Relaxed structures: WMo3Ge4Si4

One point defect at a time was put into WMo3Ge4Si4: Si vacancy (next to 4 Ge, 5 Mo and 1 Si); Ge vacancy (next to 5 Ge, 4 Mo and 1 W); W-on-Mo antisite (next to 5 Ge and 5 Si). The perfect cell has 24 atoms. Its lattice was held, and the atoms relaxed.

WMo3Ge4Si4 (P4mm), relaxed in r2SCAN (VASP):
{"group": "P4mm", "cell": {"a": 4.616, "c": 8.011}, "sites": [["Ge", "1b", 0.5, 0.5, 0.3322], ["Ge", "1b", 0.5, 0.5, 0.6618], ["Ge", "2c", 0, 0.5, 0.8389], ["Mo", "1a", 0, 0, 0.0074], ["Mo", "2c", 0, 0.5, 0.4974], ["Si", "1a", 0, 0, 0.3349], ["Si", "1a", 0, 0, 0.6544], ["Si", "2c", 0, 0.5, 0.1656], ["W", "1b", 0.5, 0.5, 0.0054]]}

A neutral Si vacancy (next to 4 Ge, 5 Mo and 1 Si) in WMo3Ge4Si4 (P4mm), 24-atom cell, relaxed in r2SCAN (VASP):
{"group": "I4mm", "cell": {"a": 6.529, "c": 16.022}, "sites": [["Ge", "4b", 0, 0.5, 0.1662], ["Ge", "4b", 0, 0.5, 0.331], ["Ge", "8c", 0.2437, 0.2437, 0.4168], ["Mo", "2a", 0, 0, 0.0029], ["Mo", "2a", 0, 0, 0.5071], ["Mo", "8c", 0.2438, 0.2438, 0.7472], ["Si", "2a", 0, 0, 0.1768], ["Si", "2a", 0, 0, 0.6669], ["Si", "2a", 0, 0, 0.8299], ["Si", "8c", 0.2465, 0.2465, 0.0833], ["W", "4b", 0, 0.5, 0.003]]}

A neutral Si vacancy (next to 4 Ge, 5 Mo and 1 Si) in WMo3Ge4Si4 (P4mm), 24-atom cell, relaxed in PBE (VASP):
{"group": "I4mm", "cell": {"a": 6.563, "c": 16.174}, "sites": [["Ge", "4b", 0, 0.5, 0.1662], ["Ge", "4b", 0, 0.5, 0.3308], ["Ge", "8c", 0.2427, 0.2427, 0.4165], ["Mo", "2a", 0, 0, 0.0032], ["Mo", "2a", 0, 0, 0.5077], ["Mo", "8c", 0.2437, 0.2437, 0.747], ["Si", "2a", 0, 0, 0.1774], ["Si", "2a", 0, 0, 0.667], ["Si", "2a", 0, 0, 0.8301], ["Si", "8c", 0.2462, 0.2462, 0.0833], ["W", "4b", 0, 0.5, 0.0032]]}

A neutral Ge vacancy (next to 5 Ge, 4 Mo and 1 W) in WMo3Ge4Si4 (P4mm), 24-atom cell, relaxed in r2SCAN (VASP):
{"group": "I4mm", "cell": {"a": 6.529, "c": 16.022}, "sites": [["Ge", "2a", 0, 0, 0.1776], ["Ge", "2a", 0, 0, 0.6661], ["Ge", "2a", 0, 0, 0.8354], ["Ge", "8c", 0.2369, 0.2369, 0.415], ["Mo", "4b", 0, 0.5, 0.0038], ["Mo", "8c", 0.2447, 0.2447, 0.7478], ["Si", "4b", 0, 0.5, 0.1677], ["Si", "4b", 0, 0.5, 0.3277], ["Si", "8c", 0.2453, 0.2453, 0.0829], ["W", "2a", 0, 0, 0.0027], ["W", "2a", 0, 0, 0.506]]}

A neutral Ge vacancy (next to 5 Ge, 4 Mo and 1 W) in WMo3Ge4Si4 (P4mm), 24-atom cell, relaxed in PBE (VASP):
{"group": "I4mm", "cell": {"a": 6.563, "c": 16.174}, "sites": [["Ge", "2a", 0, 0, 0.1781], ["Ge", "2a", 0, 0, 0.6665], ["Ge", "2a", 0, 0, 0.8356], ["Ge", "8c", 0.2356, 0.2356, 0.4145], ["Mo", "4b", 0, 0.5, 0.0042], ["Mo", "8c", 0.2449, 0.2449, 0.7478], ["Si", "4b", 0, 0.5, 0.1675], ["Si", "4b", 0, 0.5, 0.3274], ["Si", "8c", 0.2451, 0.2451, 0.083], ["W", "2a", 0, 0, 0.0031], ["W", "2a", 0, 0, 0.5065]]}

A neutral W-on-Mo antisite (next to 5 Ge and 5 Si) in WMo3Ge4Si4 (P4mm), 24-atom cell, relaxed in r2SCAN (VASP):
24
Lattice="-4.6163 4.6163 0 -4.6163 -4.6163 0 4.6163 0 8.0111" pbc="T T T"
W -4.616 0 0.043
W 0 0 0.043
Mo -2.308 -2.308 0.059
Mo -2.308 2.308 0.059
Si -4.616 -2.308 1.328
Si -6.925 0 1.327
Si -2.308 0 1.327
Si -4.616 2.308 1.326
Si -2.31 -2.308 2.682
Ge -4.616 0.003 2.66
Ge 0 -0.003 2.66
Si -2.307 2.308 2.682
W -4.616 -2.308 3.983
Mo -6.925 0 3.984
Mo -2.308 0 3.984
Mo -4.616 2.308 3.984
Si -2.309 -2.308 5.243
Si -2.307 2.308 5.243
Ge -4.616 0.003 5.303
Ge 0 -0.003 5.303
Ge 0 -2.308 6.723
Ge -2.308 0 6.72
Ge 2.308 0 6.72
Ge 0 2.308 6.722

A neutral W-on-Mo antisite (next to 5 Ge and 5 Si) in WMo3Ge4Si4 (P4mm), 24-atom cell, relaxed in PBE (VASP):
24
Lattice="-4.6404 4.6404 0 -4.6404 -4.6404 0 4.6404 0 8.0869" pbc="T T T"
W -4.64 0 0.047
W 0 0 0.047
Mo -2.32 -2.32 0.069
Mo -2.32 2.32 0.069
Si -4.64 -2.32 1.343
Si -6.961 0 1.342
Si -2.32 0 1.342
Si -4.64 2.32 1.341
Si -2.321 -2.32 2.704
Ge -4.64 0.004 2.684
Ge 0 -0.004 2.684
Si -2.32 2.32 2.704
W -4.64 -2.32 4.019
Mo -6.961 0 4.02
Mo -2.32 0 4.02
Mo -4.64 2.32 4.02
Si -2.32 -2.32 5.289
Si -2.321 2.32 5.289
Ge -4.64 0.003 5.352
Ge 0 -0.003 5.352
Ge 0 -2.32 6.785
Ge -2.32 0 6.781
Ge 2.32 0 6.781
Ge 0 2.32 6.784
